Relaxed structures: Sc5SiTe5

One point defect at a time was put into Sc5SiTe5: Sc vacancy (site 2 of 3); Te vacancy (site 1 of 3); Sc-on-Te antisite (site 1 of 3). The perfect cell has 33 atoms. Its lattice was held, and the atoms relaxed.

Sc5SiTe5 (P-1), relaxed in r2SCAN:
{"group": "P-1", "cell": {"a": 5.806, "b": 7.111, "c": 8.177, "alpha": 106.99, "beta": 90.0, "gamma": 114.1}, "sites": [["Sc", "1a", 0, 0, 0], ["Sc", "2i", 0.3457, 0.6911, 0.1585], ["Sc", "2i", 0.3468, 0.6933, 0.6869], ["Si", "1d", 0.5, 0, 0], ["Te", "1f", 0.5, 0, 0.5], ["Te", "2i", 0.1658, 0.3319, 0.8289], ["Te", "2i", 0.1731, 0.3464, 0.3342]]}

Sc5SiTe5 (P-1), relaxed in PBEsol:
{"group": "P-1", "cell": {"a": 5.723, "b": 6.992, "c": 8.044, "alpha": 107.05, "beta": 90.0, "gamma": 114.16}, "sites": [["Sc", "1a", 0, 0, 0], ["Sc", "2i", 0.3424, 0.6849, 0.1564], ["Sc", "2i", 0.345, 0.6903, 0.6855], ["Si", "1d", 0.5, 0, 0], ["Te", "1f", 0.5, 0, 0.5], ["Te", "2i", 0.1624, 0.3246, 0.822], ["Te", "2i", 0.171, 0.3419, 0.337]]}

A neutral Sc vacancy (site 2 of 3) in Sc5SiTe5 (P-1), 33-atom cell, relaxed in r2SCAN:
32
Lattice="3.8714 -2.9029 7.7481 -2.6196 5.8058 7.7458 -6.491 -8.7087 -0.0023" pbc="T T T"
Sc -2.448 -2.958 1.24
Sc -5.277 -5.85 2.411
Te -5.198 -8.708 2.625
Te -7.796 -5.805 3.876
Te -1.317 -2.933 3.871
Sc -3.757 -8.709 5.233
Te -3.999 -5.798 5.163
Te -3.981 -0.005 5.152
Sc -3.817 -2.904 5.346
Te -0.007 -5.813 6.423
Te -0.011 0.014 6.433
Sc -6.654 -5.758 6.54
Te -6.502 -2.913 6.459
Sc -0.181 -2.898 6.512
Si -2.618 -8.71 7.737
Si -2.59 -2.905 7.719
Sc -2.639 -5.743 7.758
Sc -9.065 -2.895 7.77
Sc -2.643 -0.072 7.759
Si -2.615 2.904 7.75
Te -5.226 -0.026 9.042
Sc 1.437 0.048 8.982
Te -5.221 -5.782 9.058
Te 1.259 -2.904 9.061
Sc -1.516 -2.905 10.174
Sc -1.408 2.953 10.194
Te -1.254 -5.814 10.327
Te -1.24 0.008 10.336
Te -3.944 -2.864 11.622
Te -0.12 2.9 12.919
Sc 0.094 0.002 13.053
Sc -2.792 -2.954 14.229

A neutral Sc vacancy (site 2 of 3) in Sc5SiTe5 (P-1), 33-atom cell, relaxed in PBEsol:
32
Lattice="3.7982 -2.8616 7.6154 -2.5812 5.7233 7.6187 -6.3794 -8.5849 0.0033" pbc="T T T"
Sc -2.435 -2.925 1.211
Sc -5.174 -5.757 2.393
Te -5.126 -8.583 2.595
Te -1.294 -2.884 3.81
Te -3.879 -0.002 5.045
Sc -3.721 -8.584 5.147
Te -3.896 -5.719 5.055
Sc -3.771 -2.864 5.226
Te -0.043 -5.73 6.268
Te -0.042 0.009 6.275
Sc -6.521 -5.688 6.439
Te -6.376 -2.87 6.382
Sc -0.182 -2.86 6.431
Si -2.58 -8.585 7.606
Sc -2.596 -5.7 7.625
Sc -8.924 -2.858 7.642
Si -2.598 -2.863 7.619
Sc -2.597 -0.028 7.629
Si -2.579 2.86 7.624
Sc 1.378 0.057 8.819
Te -5.115 -5.659 8.948
Te -5.125 -0.065 8.919
Te 1.257 -2.862 8.954
Sc -1.455 -2.864 10.032
Sc -1.377 2.899 10.037
Te -1.274 -5.735 10.178
Te -1.261 0.011 10.183
Te -3.864 -8.564 11.432
Te -3.897 -2.843 11.391
Te -0.115 2.86 12.698
Sc 0.061 0.002 12.82
Sc -2.735 -2.904 13.985

A neutral Te vacancy (site 1 of 3) in Sc5SiTe5 (P-1), 33-atom cell, relaxed in r2SCAN:
{"group": "P-1", "cell": {"a": 9.135, "b": 10.028, "c": 10.862, "alpha": 107.95, "beta": 90.08, "gamma": 111.13}, "sites": [["Sc", "1e", 0.5, 0.5, 0], ["Sc", "2i", 0.0776, 0.3926, 0.1201], ["Sc", "2i", 0.0997, 0.2574, 0.7069], ["Sc", "2i", 0.1655, 0.1641, 0.3278], ["Sc", "2i", 0.2084, 0.0859, 0.9588], ["Sc", "2i", 0.2568, 0.9457, 0.5482], ["Sc", "2i", 0.4033, 0.6954, 0.7647], ["Sc", "2i", 0.4354, 0.5961, 0.374], ["Si", "1b", 0, 0, 0.5], ["Si", "2i", 0.3338, 0.3347, 0.167], ["Te", "2i", 0.0773, 0.8836, 0.1088], ["Te", "2i", 0.1314, 0.7945, 0.7395], ["Te", "2i", 0.166, 0.6667, 0.3356], ["Te", "2i", 0.2176, 0.5521, 0.9374], ["Te", "2i", 0.2697, 0.4371, 0.5487], ["Te", "2i", 0.3915, 0.217, 0.78], ["Te", "2i", 0.4514, 0.1156, 0.3911]]}

A neutral Te vacancy (site 1 of 3) in Sc5SiTe5 (P-1), 33-atom cell, relaxed in PBEsol:
{"group": "P-1", "cell": {"a": 8.978, "b": 9.872, "c": 10.696, "alpha": 108.01, "beta": 90.22, "gamma": 111.05}, "sites": [["Sc", "1e", 0.5, 0.5, 0], ["Sc", "2i", 0.0756, 0.3918, 0.1188], ["Sc", "2i", 0.1027, 0.2588, 0.7097], ["Sc", "2i", 0.1655, 0.164, 0.3276], ["Sc", "2i", 0.2041, 0.083, 0.9556], ["Sc", "2i", 0.2587, 0.9465, 0.5492], ["Sc", "2i", 0.4016, 0.6968, 0.7651], ["Sc", "2i", 0.4402, 0.5978, 0.3767], ["Si", "1b", 0, 0, 0.5], ["Si", "2i", 0.3339, 0.3343, 0.1665], ["Te", "2i", 0.0839, 0.8824, 0.1097], ["Te", "2i", 0.1282, 0.7893, 0.735], ["Te", "2i", 0.168, 0.6678, 0.3343], ["Te", "2i", 0.2182, 0.5552, 0.94], ["Te", "2i", 0.2626, 0.4385, 0.5474], ["Te", "2i", 0.3965, 0.2162, 0.7811], ["Te", "2i", 0.4506, 0.1124, 0.3889]]}

A neutral Sc-on-Te antisite (site 1 of 3) in Sc5SiTe5 (P-1), 33-atom cell, relaxed in r2SCAN:
33
Lattice="3.8714 -2.9029 7.7481 -2.6196 5.8058 7.7458 -6.491 -8.7087 -0.0023" pbc="T T T"
Sc -2.398 -2.972 1.208
Sc -5.375 -5.884 2.394
Te -5.038 -8.789 2.609
Te -1.306 -3.041 3.884
Te -1.314 2.814 3.878
Te -3.969 -5.894 5.128
Te -4.086 -0.077 5.127
Sc -3.798 -8.812 5.355
Sc -3.812 -2.962 5.363
Te -0.019 -5.901 6.43
Te -6.531 -2.981 6.408
Te -0.011 -0.079 6.406
Sc -6.737 -5.891 6.543
Sc -0.192 -2.969 6.579
Si -2.633 -8.791 7.736
Si -2.619 -2.988 7.748
Sc -2.621 -0.111 7.708
Sc -2.633 -5.867 7.772
Si -2.626 2.814 7.753
Sc -2.628 5.737 7.761
Sc -5.009 -3.002 8.934
Te -5.26 -0.092 9.001
Sc 1.48 -0.088 8.96
Te -5.207 -5.88 9.096
Te 1.272 -2.987 9.128
Sc -1.456 -3.005 10.133
Sc -1.43 2.839 10.129
Te -1.256 -5.89 10.348
Te -1.282 -0.092 10.353
Sc -3.943 -0.199 11.589
Te -0.108 2.82 12.902
Sc 0.122 -0.074 13.098
Sc -2.908 -3.003 14.231

A neutral Sc-on-Te antisite (site 1 of 3) in Sc5SiTe5 (P-1), 33-atom cell, relaxed in PBEsol:
33
Lattice="3.7982 -2.8616 7.6154 -2.5812 5.7233 7.6187 -6.3794 -8.5849 0.0033" pbc="T T T"
Sc -2.387 -2.935 1.199
Sc -5.262 -5.802 2.369
Te -5.003 -8.665 2.58
Te -1.282 -2.951 3.834
Te -1.293 2.787 3.813
Te -3.918 -5.814 5.04
Te -3.966 -0.08 5.032
Sc -3.737 -8.69 5.24
Sc -3.766 -2.928 5.264
Te -0.036 -0.085 6.237
Te -0.026 -5.818 6.317
Te -6.452 -2.944 6.27
Sc -6.59 -5.812 6.455
Sc -0.154 -2.935 6.491
Si -2.593 -8.664 7.601
Sc -2.594 -5.787 7.632
Si -2.58 -2.948 7.624
Sc -2.572 -0.106 7.595
Si -2.588 2.771 7.631
Sc -2.601 5.655 7.634
Sc -4.964 -2.968 8.784
Te -5.181 -0.096 8.836
Sc 1.408 -0.09 8.788
Te -5.096 -5.801 9.002
Te 1.261 -2.946 9.041
Sc -1.444 -2.965 9.992
Sc -1.401 2.792 9.979
Te -1.276 -5.809 10.198
Te -1.255 -0.093 10.19
Sc -3.89 -0.147 11.387
Te -0.09 2.775 12.666
Sc 0.09 -0.078 12.869
Sc -2.846 -2.964 13.971
